Relaxed structures: SnHfSe3

In SnHfSe3, one Hf atom in 6 was replaced by Ta or Bi. All runs used one cell of 30 atoms, in which the atoms and the lattice relaxed.

SnHfSe3 (P-1), relaxed in rVV10:
{"group": "P-1", "cell": {"a": 3.899, "b": 7.504, "c": 9.512, "alpha": 88.23, "beta": 89.99, "gamma": 89.92}, "sites": [["Hf", "2i", 0.2504, 0.0708, 0.8121], ["Se", "2i", 0.2492, 0.0822, 0.3317], ["Se", "2i", 0.2505, 0.7892, 0.0137], ["Se", "2i", 0.2511, 0.3671, 0.6489], ["Sn", "2i", 0.2492, 0.4486, 0.2036]]}

Ta substituting for Hf in SnHfSe3 (P-1), 1 in 6, relaxed in rVV10:
30
Lattice="7.4974 -3.8725 -0.0198 -0.3468 3.8678 9.4861 -7.4882 -7.7271 0.0187" pbc="T T T"
Se 1.596 -6.81 0.128
Se 1.6 -2.906 0.139
Se -5.892 -6.715 0.158
Ta 0.479 -8.698 1.737
Hf 0.482 -4.884 1.742
Hf 0.459 -0.928 1.751
Sn -3.417 -6.792 1.969
Sn -3.369 -2.883 1.952
Sn 4.046 -2.9 1.976
Se -0.725 -6.854 3.125
Se -0.708 -2.906 3.147
Se 6.79 -2.824 3.114
Se 2.633 -4.868 3.345
Se -4.935 -4.826 3.275
Se 2.621 -0.955 3.355
Se 4.548 -2.885 6.121
Se -2.992 -6.743 6.179
Se -2.982 -2.915 6.151
Se 0.371 -4.834 6.324
Se 0.378 -0.966 6.318
Se -7.092 -4.812 6.361
Sn 3.089 -4.826 7.493
Sn 3.072 -0.976 7.528
Sn -4.432 -4.812 7.586
Hf -0.804 -6.75 7.736
Hf -0.804 -2.898 7.722
Hf -0.797 0.964 7.726
Se -1.907 -4.827 9.41
Se -1.936 -0.976 9.356
Se 5.563 -0.971 9.351

Ta substituting for Hf in SnHfSe3 (P-1), 1 in 6, relaxed in r2SCAN+rVV10:
30
Lattice="7.3883 -3.7964 -0.0436 -0.3736 3.7887 9.4497 -7.38 -7.5769 0.0469" pbc="T T T"
Se 1.568 -6.677 0.131
Se 1.572 -2.851 0.147
Se -5.8 -6.588 0.185
Ta 0.446 -8.529 1.68
Hf 0.452 -4.79 1.711
Hf 0.437 -0.907 1.715
Sn -3.386 -6.659 1.944
Sn -3.345 -2.826 1.925
Sn 3.972 -2.843 1.924
Se 6.665 -2.764 3.037
Se -0.747 -6.727 3.071
Se -0.737 -2.848 3.098
Se -4.85 -4.733 3.219
Se 2.605 -4.769 3.275
Se 2.597 -0.937 3.284
Se 4.439 -2.834 6.136
Se -2.991 -6.618 6.225
Se -2.987 -2.86 6.197
Se 0.366 -4.742 6.344
Se 0.376 -0.954 6.337
Se -6.985 -4.722 6.401
Sn 3.025 -4.732 7.492
Sn 3.015 -0.964 7.522
Sn -4.39 -4.723 7.599
Hf -0.804 -6.621 7.749
Hf -0.806 -2.844 7.734
Hf -0.798 0.943 7.731
Se -1.935 -0.958 9.319
Se 5.46 -0.955 9.285
Se -1.915 -4.739 9.377

Bi substituting for Hf in SnHfSe3 (P-1), 1 in 6, relaxed in rVV10:
30
Lattice="7.3857 -3.9718 0.0618 -0.228 3.9739 9.5934 -7.3842 -7.9408 -0.0652" pbc="T T T"
Se -5.794 -7.102 -0.033
Se 1.592 -6.813 0.043
Se 1.577 -2.966 0.065
Hf 0.489 -4.932 1.729
Hf 0.497 -1.012 1.734
Sn -3.271 -6.923 1.941
Sn -3.319 -2.983 1.932
Bi 0.523 -8.948 2.006
Sn 4.103 -2.98 1.957
Se -0.664 -2.974 3.126
Se -0.721 -6.711 3.287
Se 2.643 -4.94 3.318
Se 6.624 -3.225 3.348
Se 2.647 -1.002 3.32
Se -4.485 -4.957 3.521
Se -2.855 -6.984 6.202
Se -2.883 -2.931 6.226
Se -6.993 -4.989 6.334
Se 4.455 -2.988 6.336
Se 0.452 -4.956 6.421
Se 0.412 -0.977 6.408
Sn -4.23 -4.97 7.572
Sn 3.056 -4.968 7.733
Sn 3.057 -0.984 7.681
Hf -0.711 -6.957 7.772
Hf -0.717 -2.972 7.782
Hf -0.732 1.006 7.789
Se -1.87 -4.968 9.339
Se -1.823 -0.986 9.456
Se 5.544 -0.988 9.504

Bi substituting for Hf in SnHfSe3 (P-1), 1 in 6, relaxed in r2SCAN+rVV10:
30
Lattice="7.2603 -3.8975 0.0417 -0.2501 3.8993 9.5531 -7.2645 -7.8029 -0.0404" pbc="T T T"
Se -5.696 -6.977 -0.009
Se 1.568 -6.692 0.042
Se 1.561 -2.914 0.066
Hf 0.467 -4.843 1.689
Hf 0.473 -0.993 1.69
Sn -3.227 -6.801 1.916
Sn -3.269 -2.937 1.901
Sn 4.029 -2.927 1.91
Bi 0.502 -8.783 1.963
Se -0.681 -2.92 3.072
Se -0.727 -6.601 3.233
Se 2.619 -4.853 3.24
Se 2.616 -0.983 3.242
Se 6.497 -3.148 3.268
Se -4.401 -4.868 3.46
Se -2.861 -6.865 6.245
Se -2.89 -2.888 6.27
Se -6.878 -4.911 6.375
Se 0.437 -4.872 6.433
Se 4.334 -2.934 6.355
Se 0.4 -0.964 6.422
Sn -4.185 -4.887 7.601
Sn 2.976 -4.88 7.723
Sn 2.978 -0.966 7.672
Hf -0.719 -6.842 7.775
Hf -0.726 -2.926 7.787
Hf -0.738 0.98 7.794
Se -1.859 -4.886 9.312
Se -1.825 -0.969 9.419
Se 5.412 -0.969 9.449
